Relaxed structures: NbMoSe4

Sheets with different numbers of (010) layers were taken from layered NbMoSe4, stacked as in the bulk. Indices refer to the conventional cell of the ordered crystal (Pmmn). On the hexagonal axes of the simpler crystal in which Nb and Mo aren't told apart, (010) is of the type {0001}. Each sheet stands free in vacuum, and its atoms and in-plane lattice relaxed.

A sheet of NbMoSe4 (Pmmn), 1 layer, relaxed in PBE+D3(BJ) (VASP):
6
Lattice="3.3637 0 0 0 5.83 0 0 0 16.3885" pbc="T T F"
Se 0 2.45 6.534
Se 1.682 5.318 6.501
Nb 0 0.458 8.194
Mo 1.682 3.412 8.194
Se 0 2.45 9.855
Se 1.682 5.318 9.887

A sheet of NbMoSe4 (Pmmn), 2 layers, relaxed in PBE+D3(BJ) (VASP):
12
Lattice="3.3547 0 0 0 5.8141 0 0 0 22.6406" pbc="T T F"
Se 0 2.443 6.514
Se 1.677 5.299 6.469
Nb 0 0.45 8.175
Mo 1.677 3.405 8.182
Se 0 2.438 9.83
Se 1.677 5.305 9.866
Se 0 0.509 12.774
Se 1.677 3.376 12.81
Mo 0 2.409 14.459
Nb 1.677 5.364 14.466
Se 1.677 3.372 16.127
Se 0 0.516 16.172
